MgVPd2 (P4/mmm)

The starting structure is a calculated one from the Alexandria database (agm001148139).

How was it computed?
Our DFT code relaxed the cell in r2SCAN, with our DFT code's soft PAW datasets, plane waves to 500 eV, Gaussian smearing of 0.1 eV. A copy was also relaxed with the hybrid HSE06 (our DFT code).

Computing times, on virtual CPUs of a shared AMD EPYC server
Method | k-points | One run
r2SCAN (our DFT code) | 12×12×5 | 19 s on 1 CPU
r2SCAN (VASP) | 12×12×5 | not given
r2SCAN (our DFT code, second run) | 12×12×5 | 33 s on 1 CPU
mBEEF (VASP) | 12×12×5 | not given
HISS (our DFT code) | 10×10×4 | 48 s on 2 CPUs
HSE06 (our DFT code) | 10×10×4 | 46 s on 2 CPUs
One run is the wall time to compute the 4-atom cell from scratch, at fixed geometry with those k-points, plus any analysis of its bands, orbitals and charges, which differs between methods.

The plasma energy is the unscreened one, from the bands' slopes on the Fermi surface, which was sampled on a fine grid of its own, and not on the k-mesh. It is not the plasmon's energy, which is shifted by transitions between bands. Among metals that have been measured, Drude fits to optical data mostly come within 10% of such values for simple and noble metals. They are up to about 40% lower for transition metals and their compounds, and lower still for strongly correlated ones. The mean over directions is a root mean square. The product ρλ of resistivity and mean free path follows from the Fermi surface alone, which was sampled on a fine grid of its own, and not on the k-mesh. It assumes one mean free path λ for all electrons, and gives neither ρ nor λ by itself. The smaller it is, the less resistivity a thin film's or wire's surfaces add. As a guide to real films it is rough: among metals that have been measured, fits to resistivity against thickness match it for some, and are larger for most, at times tenfold. The mean over directions is a harmonic one. HSE06 tends to make a metal's bands too wide and its moments too large, so a GGA is often nearer to measurement.

Where are the atoms?
The crystal is tetragonal (P4/mmm). Its primitive cell in POSCAR format:
MgVPd2
1.0
2.8204 0 0
0 2.8204 0
0 0 7.4135
Mg V Pd
1 1 2
Direct
0 0 0
0 0 0.5
0.5 0.5 0.2586
0.5 0.5 0.7414

What does the calculation predict?
Method | Formation energy (eV/atom) | Volume per atom (Å³) | Drude plasma energy (mean over directions), in eV | Resistivity times mean free path, ρλ (mean over directions), in 10⁻¹⁶ Ω m²
r2SCAN | −0.386 | 14.74 | 4.81 | 10.38
HSE06 | −0.451 | 14.64 | n/a | n/a

It has no band gap in r2SCAN, and the states at the Fermi level are mainly V d. It has none in HISS or HSE06 either.

What is known of its stability?
At 0 K, PBEsol in our DFT code finds an imaginary vibration in a supercell of 576 atoms, which may only come from too few k-points, though HSE06 finds no imaginary vibration at the zone centre.